Relaxed structures: MgAu6Zn5

One point defect at a time was put into MgAu6Zn5: Zn vacancy (site 1 of 3); Zn vacancy (site 2 of 3); C interstitial. The perfect cell has 24 atoms. Its lattice was held, and the atoms relaxed.

MgAu6Zn5 (C2/m), relaxed in r2SCAN:
{"group": "C2/m", "cell": {"a": 7.864, "b": 13.207, "c": 4.456, "beta": 124.51}, "sites": [["Au", "4i", 0.2395, 0.5, 0.2391], ["Au", "8j", 0.2447, 0.3291, 0.7443], ["Mg", "2a", 0, 0, 0], ["Zn", "2d", 0, 0.5, 0.5], ["Zn", "4g", 0, 0.3324, 0], ["Zn", "4h", 0, 0.1595, 0.5]]}

MgAu6Zn5 (C2/m), relaxed in PBEsol:
{"group": "C2/m", "cell": {"a": 7.825, "b": 13.119, "c": 4.421, "beta": 124.4}, "sites": [["Au", "4i", 0.2384, 0.5, 0.2381], ["Au", "8j", 0.2439, 0.3289, 0.7436], ["Mg", "2a", 0, 0, 0], ["Zn", "2d", 0, 0.5, 0.5], ["Zn", "4g", 0, 0.3321, 0], ["Zn", "4h", 0, 0.1592, 0.5]]}

A neutral Zn vacancy (site 1 of 3) in MgAu6Zn5 (C2/m), 24-atom cell, relaxed in r2SCAN:
{"group": "C2/m", "cell": {"a": 7.864, "b": 13.207, "c": 7.864, "beta": 110.97}, "sites": [["Au", "4i", 0.1219, 0.5, 0.3501], ["Au", "4i", 0.1439, 0, 0.88], ["Au", "8j", 0.1173, 0.1729, 0.3799], ["Au", "8j", 0.123, 0.3349, 0.8779], ["Mg", "4i", 0.243, 0, 0.2597], ["Zn", "2c", 0, 0, 0.5], ["Zn", "4g", 0, 0.1614, 0], ["Zn", "4h", 0, 0.3447, 0.5], ["Zn", "8j", 0.2459, 0.3319, 0.2439]]}

A neutral Zn vacancy (site 1 of 3) in MgAu6Zn5 (C2/m), 24-atom cell, relaxed in PBEsol:
{"group": "C2/m", "cell": {"a": 7.825, "b": 13.119, "c": 7.825, "beta": 111.2}, "sites": [["Au", "4i", 0.1217, 0.5, 0.3474], ["Au", "4i", 0.1458, 0, 0.8804], ["Au", "8j", 0.1172, 0.1732, 0.3803], ["Au", "8j", 0.1222, 0.3349, 0.8785], ["Mg", "4i", 0.2427, 0, 0.2604], ["Zn", "2c", 0, 0, 0.5], ["Zn", "4g", 0, 0.1612, 0], ["Zn", "4h", 0, 0.3453, 0.5], ["Zn", "8j", 0.247, 0.3311, 0.2445]]}

A neutral Zn vacancy (site 2 of 3) in MgAu6Zn5 (C2/m), 24-atom cell, relaxed in r2SCAN:
23
Lattice="-2.2279 -3.2399 -6.6037 2.2279 3.2399 -6.6037 4.4558 -6.4799 0" pbc="T T T"
Zn 2.228 -3.24 -11.087
Au 4.486 -4.853 -10.933
Au -0.03 -1.627 -10.933
Au 2.193 -4.874 -8.879
Au 2.263 -1.606 -8.879
Zn 0 0 -8.77
Zn 4.493 -3.275 -8.735
Zn -0.037 -3.205 -8.735
Au -0.011 -4.996 -6.8
Au 4.466 -1.484 -6.8
Zn 2.214 -6.43 -6.553
Mg 2.228 -3.24 -6.597
Zn 2.241 -0.05 -6.553
Au 4.477 -4.943 -6.546
Au -0.021 -1.536 -6.546
Zn 0.011 -3.323 -4.527
Zn 4.445 -3.157 -4.527
Au 2.252 -4.803 -4.254
Au 2.204 -1.677 -4.254
Zn 0 0 -4.279
Au 4.408 -4.703 -2.223
Au 0.048 -1.777 -2.223
Mg 0 0 -0.033

A neutral Zn vacancy (site 2 of 3) in MgAu6Zn5 (C2/m), 24-atom cell, relaxed in PBEsol:
23
Lattice="-2.2103 -3.2281 -6.5594 2.2103 3.2281 -6.5594 4.4206 -6.4562 0" pbc="T T T"
Zn 2.21 -3.228 -11.009
Au 4.452 -4.836 -10.857
Au -0.032 -1.621 -10.857
Au 2.17 -4.864 -8.819
Au 2.25 -1.592 -8.819
Zn 4.459 -3.273 -8.675
Zn -0.038 -3.183 -8.675
Zn 0 0 -8.716
Au -0.013 -4.985 -6.762
Au 4.433 -1.471 -6.762
Mg 2.21 -3.228 -6.552
Zn 2.198 -6.403 -6.493
Au 4.443 -4.934 -6.507
Au -0.022 -1.522 -6.507
Zn 2.223 -0.053 -6.493
Zn 0.007 -3.315 -4.511
Zn 4.414 -3.141 -4.511
Au 2.237 -4.782 -4.213
Au 2.183 -1.674 -4.213
Zn 0 0 -4.244
Au 4.366 -4.667 -2.212
Au 0.054 -1.789 -2.212
Mg 0 0 -0.042

A neutral C interstitial in MgAu6Zn5 (C2/m), 24-atom cell, relaxed in r2SCAN:
25
Lattice="-2.2279 -3.2399 -6.6037 2.2279 3.2399 -6.6037 4.4558 -6.4799 0" pbc="T T T"
Au 4.349 -4.735 -10.997
Zn 1.907 -3.498 -11.011
Au -0.133 -1.764 -11.026
Zn 0.098 -0.041 -8.987
Zn 0.108 -3.329 -8.786
Zn 4.631 -3.15 -8.752
Au 2.461 -4.735 -8.69
Au 2.248 -1.671 -8.747
Au 4.623 -4.995 -6.752
Zn 2.374 -6.439 -6.657
Au 0.034 -4.875 -6.695
Au 0.055 -1.627 -6.717
Au 4.639 -1.478 -6.744
Zn 2.367 -0.04 -6.688
Mg -2.177 -3.254 -6.591
Mg 2.412 -3.229 -6.395
Zn -0.23 -3.268 -4.484
Zn 4.621 -3.232 -4.52
Au 1.721 -1.323 -4.459
Zn 4.132 -6.221 -4.418
Au 1.721 -5.156 -4.423
C 2.676 -3.242 -4.182
Au 4.653 -4.865 -2.163
Zn 2.399 -3.146 -2.236
Au 0.009 -1.685 -2.23

A neutral C interstitial in MgAu6Zn5 (C2/m), 24-atom cell, relaxed in PBEsol:
25
Lattice="-2.2103 -3.2281 -6.5594 2.2103 3.2281 -6.5594 4.4206 -6.4562 0" pbc="T T T"
Au 4.333 -4.705 -10.909
Zn 1.924 -3.475 -10.926
Au -0.105 -1.765 -10.95
Zn 0.094 -0.034 -8.928
Zn 0.077 -3.325 -8.705
Zn 4.556 -3.137 -8.673
Au 2.203 -1.686 -8.724
Au 2.408 -4.765 -8.642
Au 4.59 -4.973 -6.709
Au 0.06 -1.59 -6.673
Au 4.601 -1.481 -6.673
Zn 2.343 -0.04 -6.678
Zn 2.35 -6.419 -6.598
Au 0.035 -4.883 -6.623
Mg -2.148 -3.237 -6.549
Mg 2.383 -3.225 -6.375
Zn -0.205 -3.246 -4.46
Zn 4.603 -3.223 -4.491
Zn 4.133 -6.203 -4.39
Au 1.748 -5.123 -4.385
Au 1.75 -1.324 -4.441
C 2.672 -3.223 -4.139
Au 4.596 -4.822 -2.156
Zn 2.302 -3.161 -2.209
Au -0.008 -1.637 -2.248
